Tetragonal MoPd3Zn2 from first principles

MoPd3Zn2 was built from NbPd3Zn2 (P4/mmm) by replacing Nb by Mo.

Method
The DFT code relaxed the cell in r2SCAN, with the DFT code's soft PAW datasets, plane waves to 500 eV, Gaussian smearing of 0.1 eV. A copy was also relaxed with PBEsol.

Computing times, on virtual CPUs of a shared Intel Xeon server
Method | k-points | One run
r2SCAN | 13×13×4 | 91 s on 1 CPU
PBEsol | 13×13×4 | 68 s on 1 CPU
r2SCAN+D3(BJ) | 13×13×4 | 47 s on 1 CPU
HSE06 | 11×11×3 | 70 s on 4 CPUs
One run is the wall time to compute the 6-atom cell from scratch, at fixed geometry with those k-points, plus any analysis of its bands, orbitals and charges, which differs between methods.

The plasma energy is the unscreened one, from the bands' slopes on the Fermi surface, which was sampled on a fine grid of its own, and not on the k-mesh. It is not the plasmon's energy, which is shifted by transitions between bands. Among metals that have been measured, Drude fits to optical data mostly come within 10% of such values for simple and noble metals. They are up to about 40% lower for transition metals and their compounds, and lower still for strongly correlated ones. The mean over directions is a root mean square. The product ρλ of resistivity and mean free path follows from the Fermi surface alone, which was sampled on a fine grid of its own, and not on the k-mesh. It assumes one mean free path λ for all electrons, and gives neither ρ nor λ by itself. The smaller it is, the less resistivity a thin film's or wire's surfaces add. As a guide to real films it is rough: among metals that have been measured, fits to resistivity against thickness match it for some, and are larger for most, at times tenfold. The mean over directions is a harmonic one.

Structure
{"space_group": "P4/mmm (No. 123)", "abc_angstrom": [2.798, 2.798, 10.922], "angles": [90, 90, 90], "sites": [["Zn", "2g", 0, 0, 0.34], ["Mo", "1a", 0, 0, 0], ["Pd", "1d", 0.5, 0.5, 0.5], ["Pd", "2h", 0.5, 0.5, 0.1792]]}

Stability
At 0 K, the machine-learned potential MACE-MPA-0 finds no imaginary vibration in a supercell of 24 atoms.

Properties
Method | Formation energy (eV/atom) | Volume per atom (Å³) | Drude plasma energy (mean over directions), in eV | Resistivity times mean free path, ρλ (mean over directions), in 10⁻¹⁶ Ω m²
r2SCAN | −0.366 | 14.25 | 5.28 | 11.5
PBEsol | −0.378 | 14.02 | 5.30 | 10.9

It has no band gap in r2SCAN, and the states at the Fermi level are mainly Mo d and Pd d. It has none in HSE06 either.